Relaxed structures: BaCuF4

Biaxial strain was applied to BaCuF4 in the (001) plane. Positive strain is tensile. The atoms and the rest of the lattice relaxed, so that the only stress is the imposed one.

BaCuF4 (Cmc21), spin-polarized, relaxed in PBE (VASP):
{"group": "Cmc2_1", "cell": {"a": 4.295, "b": 14.653, "c": 5.806}, "sites": [["Ba", "4a", 0, 0.1456, 0.0069], ["Cu", "4a", 0, 0.4118, 0.9681], ["F", "4a", 0, 0.0809, 0.461], ["F", "4a", 0, 0.3016, 0.7675], ["F", "4a", 0, 0.3327, 0.247], ["F", "4a", 0, 0.4756, 0.6563]]}

BaCuF4 (Cmc21), -1.5% biaxial strain in the (001) plane, spin-polarized, relaxed in PBE (VASP):
{"group": "Cmc2_1", "cell": {"a": 4.234, "b": 14.423, "c": 5.91}, "sites": [["Ba", "4a", 0, 0.1449, 0.9908], ["Cu", "4a", 0, 0.4118, 0.0317], ["F", "4a", 0, 0.0788, 0.5427], ["F", "4a", 0, 0.3011, 0.2301], ["F", "4a", 0, 0.3324, 0.7535], ["F", "4a", 0, 0.4754, 0.3442]]}

BaCuF4 (Cmc21), +1.5% biaxial strain in the (001) plane, spin-polarized, relaxed in PBE (VASP):
{"group": "Cmc2_1", "cell": {"a": 4.363, "b": 14.863, "c": 5.703}, "sites": [["Ba", "4a", 0, 0.1462, 0.9953], ["Cu", "4a", 0, 0.4118, 0.0318], ["F", "4a", 0, 0.0826, 0.5357], ["F", "4a", 0, 0.3023, 0.2339], ["F", "4a", 0, 0.3331, 0.7522], ["F", "4a", 0, 0.4757, 0.3442]]}

BaCuF4 (Cmc21), +3% biaxial strain in the (001) plane, spin-polarized, relaxed in PBE (VASP):
{"group": "Cmc2_1", "cell": {"a": 4.427, "b": 15.082, "c": 5.605}, "sites": [["Ba", "4a", 0, 0.147, 0.9975], ["Cu", "4a", 0, 0.4119, 0.0319], ["F", "4a", 0, 0.0845, 0.5323], ["F", "4a", 0, 0.303, 0.2352], ["F", "4a", 0, 0.3338, 0.7515], ["F", "4a", 0, 0.4756, 0.3448]]}

BaCuF4 (Cmc21), +3% biaxial strain in the (001) plane, other dimensions held, spin-polarized, relaxed in PBE (VASP):
{"group": "Cmc2_1", "cell": {"a": 4.427, "b": 15.082, "c": 5.804}, "sites": [["Ba", "4a", 0, 0.1474, 0.9916], ["Cu", "4a", 0, 0.4136, 0.0323], ["F", "4a", 0, 0.0825, 0.545], ["F", "4a", 0, 0.3041, 0.2272], ["F", "4a", 0, 0.3374, 0.7507], ["F", "4a", 0, 0.4754, 0.3463]]}
